Relaxed structures: PbBr2

Sheets with different numbers of (001) layers were taken from layered PbBr2, stacked as in the bulk. Each sheet stands free in vacuum, and its atoms and in-plane lattice relaxed.

PbBr2 (Cmce), relaxed in r2SCAN+rVV10 (VASP):
{"group": "Cmce", "cell": {"a": 4.458, "b": 7.526, "c": 12.889}, "sites": [["Br", "8f", 0, 0.1632, 0.8701], ["Pb", "4b", 0, 0, 0.5]]}

PbBr2 (Cmce), relaxed in LDA (CP2K):
{"group": "Cmce", "cell": {"a": 4.316, "b": 7.319, "c": 12.557}, "sites": [["Br", "8f", 0, 0.1637, 0.866], ["Pb", "4b", 0, 0, 0.5]]}

A sheet of PbBr2 (Cmce), 1 layer, relaxed in r2SCAN+rVV10 (VASP):
3
Lattice="4.3882 -0.0137 0 -2.1822 3.8071 0 0 0 16.3275" pbc="T T F"
Br 1.107 3.163 6.474
Pb -1.091 1.904 8.164
Br 1.099 0.63 9.853

A sheet of PbBr2 (Cmce), 1 layer, relaxed in LDA (CP2K):
3
Lattice="4.2541 -0.0133 0 -2.1155 3.6908 0 0 0 16.3275" pbc="T T F"
Br 1.073 3.067 6.473
Pb -1.058 1.845 8.164
Br 1.065 0.611 9.854

A sheet of PbBr2 (Cmce), 2 layers, relaxed in r2SCAN+rVV10 (VASP):
6
Lattice="4.3794 0.0073 0 -2.1596 3.8099 0 0 0 23.0136" pbc="T T F"
Br 1.112 3.184 6.564
Pb 3.296 1.914 8.251
Br 1.111 0.631 9.935
Br 2.221 2.54 13.079
Pb 2.186 0.006 14.763
Br 0.002 1.276 16.449

A sheet of PbBr2 (Cmce), 2 layers, relaxed in LDA (CP2K):
6
Lattice="4.2512 0.0055 0 -2.0978 3.6975 0 0 0 23.0136" pbc="T T F"
Br 1.079 3.089 6.669
Pb 3.199 1.856 8.356
Br 1.078 0.612 10.043
Br 2.155 2.463 12.971
Pb 2.122 0.005 14.657
Br 0.002 1.238 16.344

A sheet of PbBr2 (Cmce), 3 layers, relaxed in r2SCAN+rVV10 (VASP):
9
Lattice="4.3774 0.0158 0 -2.1512 3.8123 0 0 0 29.6997" pbc="T T F"
Br 1.113 3.195 6.676
Pb 3.298 1.924 8.361
Br 1.115 0.632 10.043
Br 2.227 2.547 13.169
Pb 2.189 0.008 14.85
Br -0.001 1.281 16.53
Br 1.111 3.196 19.657
Pb -1.071 1.904 21.338
Br 1.113 0.634 23.023

A sheet of PbBr2 (Cmce), 3 layers, relaxed in LDA (CP2K):
9
Lattice="4.2503 0.012 0 -2.0917 3.7 0 0 0 29.6997" pbc="T T F"
Br 1.079 3.098 6.871
Pb 3.199 1.865 8.557
Br 1.08 0.614 10.241
Br 2.16 2.469 13.164
Pb 2.125 0.006 14.85
Br -0.001 1.243 16.535
Br 1.079 3.098 19.458
Pb -1.041 1.847 21.143
Br 1.08 0.614 22.828
